MnIn2SnO6 (R-3)

The starting structure is a calculated one from the Open Quantum Materials Database.

We optimised the atoms and lattice with plane-wave PBEsol in our DFT code, keeping the symmetry. We then ran PBEsol+U (VASP; U = 3.9 eV on Mn d, U = 4 eV on Fe d) on the result. For comparison we relaxed it with the machine-learned potential PET-OMat-S and r2SCAN (our DFT code).

Computing times, on virtual CPUs of a shared AMD EPYC server
Method | k-points | One run
PBEsol (our DFT code) | 7×7×7 | 45 s on 1 CPU
PBEsol+U (VASP) | 7×7×7 | not given
r2SCAN (our DFT code) | 7×7×7 | 58 s on 1 CPU
HSE06 (our DFT code) | 7×7×7 | 46 s on 12 CPUs
HSE06 (VASP) | 6×6×6 | not given
PET-OMat-S | n/a | under 1 s on 1 CPU
PBEsol+DMFT (w2dynamics) | 8×8×8 | not given
One run is the wall time to compute the 10-atom cell from scratch, at fixed geometry with those k-points, plus any analysis of its bands, orbitals and charges, which differs between methods. HSE06 (VASP) takes its exact exchange from every second k-point along each axis. DMFT's k-points and times are for primitive cells, which can have fewer atoms, and one run covers its bands and all the iterations of its loop.

PBEsol often misses the gap of magnetic compounds like this one. The formation energy's elemental references include antiferromagnetic fcc Mn. The density of states is a broadened average over interpolated bands, and can be 20% or more from the value at the Fermi level itself. Bulk MnIn2SnO6 was computed with parallel spins. At its relaxed geometry under PBEsol, the lower of two antiparallel starts ends about 30 meV per magnetic atom lower, so the moment, gap and stability given are not the ground state's.

Trigonal, R-3 (No. 148, hexagonal axes), with a = 5.500 Å, c = 14.582 Å
O 18f (0.0313, 0.3186, 0.0921)
Mn 3a (0, 0, 0)
In 6c (0, 0, 0.2051)
Sn 3b (0, 0, 1/2)

Property | PBEsol | PBEsol+U | PET-OMat-S | r2SCAN
Formation energy (eV/atom) | −1.515 | n/a | n/a | −1.776
Spin moment per atom (μB) | 0.49 | 0.50 | n/a | 0.50
Volume per atom (Å³) | 12.74 | n/a | 13.65 | 12.95
Bulk modulus (GPa) | 109 | n/a | 99 | 117
Density of states at E_F (states/eV per atom) | 0.18 | 0.08 | n/a | 0.11
Shear modulus (GPa) | 32 | n/a | 48 | 54
Highest phonon at Γ (cm⁻¹) | 522 | n/a | 541 | 573

It has no band gap in PBEsol, and the states at the Fermi level are mainly Mn d and O p. Dynamical mean-field theory (PBEsol+DMFT in w2dynamics; U = 6.8 eV and J = 0.76 eV on Mn d; a static U of 8 eV on O p) describes the paramagnet at 600 K. Such results depend on U and J, and a gap is typically 0.6 eV off. The paramagnet is an insulator, whose states are 61% Mn d just below the gap and 0% just above. It has a gap of about 1.3 eV and unscreened d moments of up to 4.8 μB.

At 0 K, PBEsol finds no imaginary vibration at the zone centre.